Hf5WMo2N8 (Pm)

This crystal was built from W3MoN4 (Pmn21; itself made from WN by substitution) by replacing 83.3% of the W by Hf in an ordered pattern.

LDA: plane-wave DFT, gave the structure
PET-OMat-S: machine-learned potential, relaxed for itself
r2SCAN: meta-GGA DFT, relaxed for itself

Computing times, on virtual CPUs of a shared Intel Xeon (Granite Rapids) server
Method | k-points | One run
LDA | 6×6×7 | 4.6 min on 2 CPUs
r2SCAN | 6×6×7 | 2.2 min on 6 CPUs
PET-OMat-S | n/a | under 1 s on 1 CPU
One run is the wall time to compute the 16-atom cell from scratch, at fixed geometry with those k-points, plus any analysis of its bands, orbitals and charges, which differs between methods.

The density of states is a broadened average over interpolated bands, and can be 20% or more from the value at the Fermi level itself.

Monoclinic, Pm (No. 6), with a = 5.099 Å, b = 5.698 Å, c = 5.906 Å, β = 90.1°
N 2c (0.167, 0.251, 0.378), 2c (0.170, 0.260, 0.872), 2c (0.662, 0.252, 0.120), 2c (0.668, 0.256, 0.629)
Mo 1b (0.003, 1/2, 0.630), 1a (0.498, 0, 0.375)
Hf 1a (0.002, 0, 0.619), 1a (0.997, 0, 0.132), 1b (0.002, 1/2, 0.123), 1b (0.501, 1/2, 0.377), 1a (0.500, 0, 0.874)
W 1b (0.494, 1/2, 0.871)

At 0 K, PET-OMat-S finds no imaginary vibration in a supercell of 32 atoms. Its LDA energy of mixing from W3MoN4 and Hf3MoN4 in the Pmn21 structure is −76 meV/atom.

Property | Method and value
Formation energy (eV/atom) | LDA gives −1.481, PET-OMat-S gives −1.198, r2SCAN gives −1.252
Volume per atom (Å³) | LDA gives 10.72, PET-OMat-S gives 11.17, r2SCAN gives 11.15
Bulk modulus (GPa) | PET-OMat-S gives 289
Density of states within 0.4 eV of E_F (states/eV per atom) | LDA gives 0.29, r2SCAN gives 0.28

It has no band gap in LDA, and the states at the Fermi level are mainly Hf d and Mo d.